Relaxed structures: GeO2

Biaxial strain was applied to GeO2 in the (100) plane. Positive strain is tensile. The atoms and the rest of the lattice relaxed, so that the only stress is the imposed one.

GeO2 (I-4m2), relaxed in PBE (GPAW):
{"group": "I-4m2", "cell": {"a": 9.127, "c": 5.118}, "sites": [["Ge", "8h", 0.175, 0.325, 0.75], ["O", "8g", 0.1907, 0.1907, 0], ["O", "8i", 0, 0.303, 0.5992]]}

GeO2 (I-4m2), relaxed in LDA (CP2K):
{"group": "I-4m2", "cell": {"a": 8.859, "c": 4.949}, "sites": [["Ge", "8h", 0.1749, 0.3251, 0.75], ["O", "8g", 0.1915, 0.1915, 0], ["O", "8i", 0, 0.3042, 0.6001]]}

GeO2 (I-4m2), -1% biaxial strain in the (100) plane, relaxed in PBE (GPAW):
{"group": "Imm2", "cell": {"a": 9.036, "b": 9.202, "c": 5.068}, "sites": [["Ge", "8e", 0.1761, 0.3268, 0.2497], ["O", "4c", 0.2012, 0.5, 0.097], ["O", "4d", 0, 0.3092, 0.406], ["O", "8e", 0.1869, 0.1924, 0.9988]]}

GeO2 (I-4m2), -1% biaxial strain in the (100) plane, relaxed in LDA (CP2K):
{"group": "Imm2", "cell": {"a": 8.769, "b": 8.938, "c": 4.9}, "sites": [["Ge", "8e", 0.1761, 0.327, 0.2498], ["O", "4c", 0.2003, 0.5, 0.0984], ["O", "4d", 0, 0.3107, 0.4052], ["O", "8e", 0.1874, 0.1935, 0.9984]]}

GeO2 (I-4m2), +1% biaxial strain in the (100) plane, relaxed in PBE (GPAW):
{"group": "Imm2", "cell": {"a": 9.055, "b": 9.218, "c": 5.17}, "sites": [["Ge", "8e", 0.1769, 0.326, 0.2497], ["O", "4c", 0.2035, 0.5, 0.105], ["O", "4d", 0, 0.307, 0.3984], ["O", "8e", 0.1892, 0.1947, 0.9986]]}

GeO2 (I-4m2), +1% biaxial strain in the (100) plane, relaxed in LDA (CP2K):
{"group": "Imm2", "cell": {"a": 8.774, "b": 8.947, "c": 4.999}, "sites": [["Ge", "8e", 0.177, 0.3262, 0.2498], ["O", "4c", 0.2031, 0.5, 0.106], ["O", "4d", 0, 0.309, 0.398], ["O", "8e", 0.1894, 0.1958, 0.9982]]}

GeO2 (I-4m2), +2% biaxial strain in the (100) plane, relaxed in PBE (GPAW):
{"group": "Imm2", "cell": {"a": 8.987, "b": 9.309, "c": 5.221}, "sites": [["Ge", "8e", 0.1788, 0.327, 0.2495], ["O", "4c", 0.2099, 0.5, 0.1113], ["O", "4d", 0, 0.3107, 0.3957], ["O", "8e", 0.188, 0.1989, 0.997]]}

GeO2 (I-4m2), +2% biaxial strain in the (100) plane, relaxed in LDA (CP2K):
{"group": "Imm2", "cell": {"a": 8.71, "b": 9.035, "c": 5.049}, "sites": [["Ge", "8e", 0.1788, 0.3271, 0.2496], ["O", "4c", 0.2092, 0.5, 0.1126], ["O", "4d", 0, 0.3123, 0.3953], ["O", "8e", 0.1882, 0.2001, 0.9964]]}

GeO2 (I-4m2), +2% biaxial strain in the (100) plane, other dimensions held, relaxed in PBE (GPAW):
{"group": "Imm2", "cell": {"a": 9.127, "b": 9.309, "c": 5.221}, "sites": [["Ge", "8e", 0.177, 0.3261, 0.2497], ["O", "4c", 0.205, 0.5, 0.1128], ["O", "4d", 0, 0.3064, 0.3915], ["O", "8e", 0.1918, 0.198, 0.9981]]}

GeO2 (I-4m2), +2% biaxial strain in the (100) plane, other dimensions held, relaxed in LDA (CP2K):
{"group": "Imm2", "cell": {"a": 8.858, "b": 9.035, "c": 5.049}, "sites": [["Ge", "8e", 0.1769, 0.3262, 0.2499], ["O", "4c", 0.2037, 0.5, 0.1143], ["O", "4d", 0, 0.3075, 0.3907], ["O", "8e", 0.1923, 0.1991, 0.9976]]}
